Relaxed structures: Hg14BiSe9Te6

A second Bi atom was put on Hg sites at different distances from the first, in Bi-doped Hg5Se3Te2. All runs used one cell of 30 atoms, in which the atoms and the lattice relaxed.

Hg14BiSe9Te6 (Cm), relaxed in r2SCAN:
{"group": "Cm", "cell": {"a": 7.848, "b": 22.534, "c": 11.038, "beta": 91.16}, "sites": [["Bi", "2a", 0.4706, 0, 0.9878], ["Hg", "2a", 0.1732, 0, 0.3602], ["Hg", "2a", 0.3582, 0.5, 0.6643], ["Hg", "4b", 0.0104, 0.0977, 0.0023], ["Hg", "4b", 0.1456, 0.2091, 0.3252], ["Hg", "4b", 0.1764, 0.4026, 0.3499], ["Hg", "4b", 0.3254, 0.2922, 0.6615], ["Hg", "4b", 0.3525, 0.1005, 0.6699], ["Hg", "4b", 0.4768, 0.2068, 0.9935], ["Se", "2a", 0.0237, 0.5, 0.7271], ["Se", "2a", 0.1458, 0, 0.1056], ["Se", "2a", 0.3419, 0.5, 0.4182], ["Se", "4b", 0.0072, 0.2995, 0.7491], ["Se", "4b", 0.1588, 0.2007, 0.0805], ["Se", "4b", 0.3307, 0.2998, 0.4148], ["Te", "4b", 0.0109, 0.1048, 0.7479], ["Te", "4b", 0.1659, 0.3963, 0.0855], ["Te", "4b", 0.3328, 0.107, 0.4134]]}

Hg14BiSe9Te6 (Cm), relaxed in PBEsol:
{"group": "Cm", "cell": {"a": 7.778, "b": 22.333, "c": 10.937, "beta": 90.99}, "sites": [["Bi", "2a", 0.0276, 0.5, 0.0111], ["Hg", "2a", 0.1464, 0, 0.3364], ["Hg", "2a", 0.3304, 0.5, 0.6439], ["Hg", "4b", 0.0211, 0.2935, 0.0065], ["Hg", "4b", 0.1488, 0.3991, 0.3296], ["Hg", "4b", 0.1744, 0.2071, 0.3384], ["Hg", "4b", 0.3231, 0.0981, 0.6514], ["Hg", "4b", 0.3519, 0.292, 0.6734], ["Hg", "4b", 0.4884, 0.4012, 0.9977], ["Se", "2a", 0.16, 0, 0.5819], ["Se", "2a", 0.3561, 0.5, 0.896], ["Se", "2a", 0.4796, 0, 0.2723], ["Se", "4b", 0.1689, 0.2004, 0.585], ["Se", "4b", 0.3397, 0.2991, 0.9188], ["Se", "4b", 0.4938, 0.2007, 0.251], ["Te", "4b", 0.1671, 0.3938, 0.5862], ["Te", "4b", 0.332, 0.1047, 0.9138], ["Te", "4b", 0.4908, 0.3955, 0.2524]]}

Hg13Bi2Se9Te6 (P1), close pair, relaxed in r2SCAN:
30
Lattice="-4.5693 0.0771 -6.378 -9.0893 0.2715 6.3441 1.9914 11.1629 3.2583" pbc="T T T"
Se -5.385 0.314 -4.926
Hg -7.313 0.311 -2.998
Bi -2.212 8.937 -2.668
Te -2.4 2.168 -1.671
Se -6.887 6.976 -1.696
Te -6.88 2.593 -1.495
Se -2.267 6.491 -1.327
Hg -9.128 6.715 -0.233
Hg -4.737 6.688 -0.109
Hg -0.236 2.506 0.06
Hg -4.487 2.354 0.157
Hg -9.104 2.46 0.197
Te -0.116 9.273 1.429
Te -4.616 9.04 1.527
Se -4.704 4.625 1.627
Se -9.199 4.732 1.633
Te -9.111 8.947 1.619
Se -4.781 0.145 1.669
Se -0.081 4.588 1.716
Hg -2.451 4.716 3.078
Hg -6.974 4.69 3.157
Hg -11.478 4.766 3.163
Hg -2.328 9.283 3.238
Hg -6.754 9.016 3.299
Se -6.906 6.821 4.842
Se -6.921 11.261 4.757
Te -6.898 2.448 4.934
Bi -9.796 11.27 5.445
Hg -9.035 7.045 6.565
Hg -5.008 11.288 6.619

Hg13Bi2Se9Te6 (P1), close pair, relaxed in PBEsol:
30
Lattice="-4.5237 0.0798 -6.3082 -8.9991 0.259 6.2749 1.9768 11.0572 3.2129" pbc="T T T"
Se -5.413 0.295 -4.954
Hg -7.21 0.302 -2.951
Bi -2.215 8.836 -2.673
Te -2.383 2.119 -1.686
Se -6.806 6.896 -1.665
Te -6.828 2.573 -1.464
Se -2.244 6.404 -1.318
Hg -9.033 6.661 -0.211
Hg -4.661 6.648 -0.093
Hg -0.22 2.465 0.032
Hg -4.465 2.317 0.131
Hg -9.034 2.418 0.226
Te -0.09 9.213 1.408
Te -4.564 8.958 1.54
Se -4.712 0.131 1.649
Se -4.637 4.569 1.597
Se -9.093 4.687 1.623
Te -9 8.865 1.601
Se -0.082 4.541 1.665
Hg -2.401 4.664 3.037
Hg -11.367 4.704 3.101
Hg -6.867 4.656 3.119
Hg -2.272 9.142 3.208
Hg -6.701 8.969 3.292
Se -6.824 6.762 4.787
Se -6.893 11.164 4.765
Te -6.814 2.424 4.873
Bi -9.761 11.194 5.367
Hg -8.951 6.992 6.467
Hg -4.898 11.177 6.516

Hg13Bi2Se9Te6 (Cm), middle pair, relaxed in r2SCAN:
{"group": "Cm", "cell": {"a": 7.795, "b": 22.479, "c": 11.336, "beta": 91.4}, "sites": [["Bi", "2a", 0.0464, 0.5, 0.0139], ["Bi", "2a", 0.1268, 0, 0.3658], ["Hg", "2a", 0.317, 0.5, 0.6431], ["Hg", "4b", 0.0032, 0.0991, 0.9817], ["Hg", "4b", 0.0332, 0.2919, 0.013], ["Hg", "4b", 0.1287, 0.397, 0.3286], ["Hg", "4b", 0.1595, 0.2046, 0.3409], ["Hg", "4b", 0.3406, 0.1015, 0.6578], ["Hg", "4b", 0.3597, 0.2882, 0.6786], ["Se", "2a", 0.1661, 0, 0.6216], ["Se", "2a", 0.3512, 0.5, 0.8886], ["Se", "2a", 0.4524, 0, 0.2737], ["Se", "4b", 0.1708, 0.1994, 0.5811], ["Se", "4b", 0.3463, 0.2981, 0.9154], ["Se", "4b", 0.4804, 0.2028, 0.2478], ["Te", "4b", 0.1763, 0.3916, 0.5775], ["Te", "4b", 0.3534, 0.103, 0.915], ["Te", "4b", 0.468, 0.3955, 0.2344]]}

Hg13Bi2Se9Te6 (Cm), middle pair, relaxed in PBEsol:
{"group": "Cm", "cell": {"a": 7.787, "b": 22.281, "c": 11.186, "beta": 91.28}, "sites": [["Bi", "2a", 0.0394, 0.5, 0.0073], ["Bi", "2a", 0.1555, 0, 0.3626], ["Hg", "2a", 0.3095, 0.5, 0.6512], ["Hg", "4b", 0.0252, 0.2933, 0.0094], ["Hg", "4b", 0.1453, 0.3958, 0.331], ["Hg", "4b", 0.1713, 0.2055, 0.3396], ["Hg", "4b", 0.3261, 0.1025, 0.6548], ["Hg", "4b", 0.3503, 0.2904, 0.6772], ["Hg", "4b", 0.4989, 0.399, 0.9859], ["Se", "2a", 0.1539, 0, 0.6179], ["Se", "2a", 0.3574, 0.5, 0.8938], ["Se", "2a", 0.4852, 0, 0.2668], ["Se", "4b", 0.1624, 0.201, 0.5807], ["Se", "4b", 0.3402, 0.298, 0.9163], ["Se", "4b", 0.4894, 0.2022, 0.2478], ["Te", "4b", 0.1656, 0.3924, 0.5814], ["Te", "4b", 0.3432, 0.1044, 0.9113], ["Te", "4b", 0.4817, 0.3953, 0.2401]]}

Hg13Bi2Se9Te6 (P1), far pair, relaxed in r2SCAN:
30
Lattice="-4.7028 -0.0351 -6.2325 -9.4304 0.0311 6.2522 2.3544 11.2755 3.1748" pbc="T T T"
Hg -7.369 0.004 -3.184
Hg -2.251 9.035 -2.872
Te -7.163 2.425 -1.643
Se -7.08 6.77 -1.581
Te -2.291 2.3 -1.381
Se -2.339 6.721 -1.421
Se -2.601 11.208 -1.322
Hg -4.723 6.532 -0.133
Hg -9.429 6.606 -0.113
Hg -4.818 2.267 0.029
Hg 0.142 2.14 0.246
Hg -9.456 2.242 0.186
Te -4.791 8.916 1.515
Se -9.406 4.518 1.615
Se -5.062 4.473 1.572
Se 0.301 4.487 1.638
Te 0.06 8.986 1.647
Te -9.399 8.867 1.702
Bi -2.383 4.783 2.729
Bi -11.684 0.074 2.897
Hg -2.446 9.101 3.069
Hg -11.557 4.678 3.177
Hg -7.252 4.688 3.192
Hg -7.019 9.015 3.257
Se -2.47 11.279 4.658
Te -7.062 2.301 4.779
Se -7.076 6.797 4.79
Se -6.727 11.264 4.761
Hg -9.397 6.62 6.184
Hg -4.509 11.23 6.411

Hg13Bi2Se9Te6 (P1), far pair, relaxed in PBEsol:
30
Lattice="-4.6374 -0.0388 -6.2355 -9.2577 0.0371 6.2239 2.32 11.1795 3.1847" pbc="T T T"
Hg -7.215 0.032 -3.177
Hg -2.271 8.906 -2.91
Te -7.038 2.424 -1.653
Se -6.967 6.755 -1.482
Te -2.271 2.266 -1.417
Se -2.306 6.644 -1.437
Se -2.556 11.079 -1.371
Hg -4.63 6.521 -0.074
Hg -9.311 6.57 -0.061
Hg -4.745 2.241 0.015
Hg 0.111 2.088 0.175
Hg -9.282 2.253 0.165
Se -4.71 0.019 1.494
Te -4.661 8.875 1.536
Se -4.922 4.431 1.568
Se 0.288 4.411 1.569
Se -9.246 4.489 1.613
Te 0.033 8.857 1.647
Te -9.234 8.818 1.687
Bi -11.497 0.043 2.845
Bi -2.322 4.816 2.763
Hg -11.422 4.614 3.135
Hg -7.105 4.631 3.175
Hg -6.891 8.939 3.236
Hg -2.384 9.006 3.166
Te -6.91 2.284 4.739
Se -6.6 11.171 4.712
Se -6.933 6.742 4.753
Hg -9.226 6.565 6.15
Hg -4.457 11.149 6.368
